Pt2Hg3Sn (R3m)

This crystal was derived from Pt2In3Sn (R3m; itself made from PtIn2 by substitution) by replacing In by Hg.

Method
Structure relaxed by PBE in the program VASP. Relaxed separately: the machine-learned potential PET-MAD-S 1.6.

Computing times, on virtual CPUs of a shared server
Method | k-points | One run
PBE (VASP) | 10×10×10 | 3.8 min on 2 CPUs
PET-MAD-S 1.6 | n/a | under 1 s on 1 CPU
One run is the wall time to compute the 6-atom cell from scratch, at fixed geometry with those k-points, plus any analysis of its bands, orbitals and charges, which differs between methods.

The density of states is a broadened average over interpolated bands, and can be 20% or more from the value at the Fermi level itself.

Structure
The crystal is trigonal (R3m). Its primitive cell in extended XYZ format, in Å:
6
Lattice="-4.5959 0 0 2.298 -3.9802 0 2.298 1.3267 7.556" pbc="T T T"
Hg -2.298 -1.327 0.84
Hg 0 -2.653 4.837
Hg 2.298 -1.327 6.572
Sn 0 0 2.843
Pt 0 0 0.122
Pt -2.298 -1.327 3.676

Properties
Method | Formation energy (eV/atom) | Volume per atom (Å³) | Bulk modulus (GPa) | Density of states at E_F (states/eV per atom)
PBE | −0.089 | 23.04 | n/a | 0.46
PET-MAD-S 1.6 | −0.138 | 22.50 | 91 | n/a

It has no band gap in PBE.

Stability
At 0 K, PET-MAD-S 1.6 finds no imaginary vibration in a supercell of 48 atoms.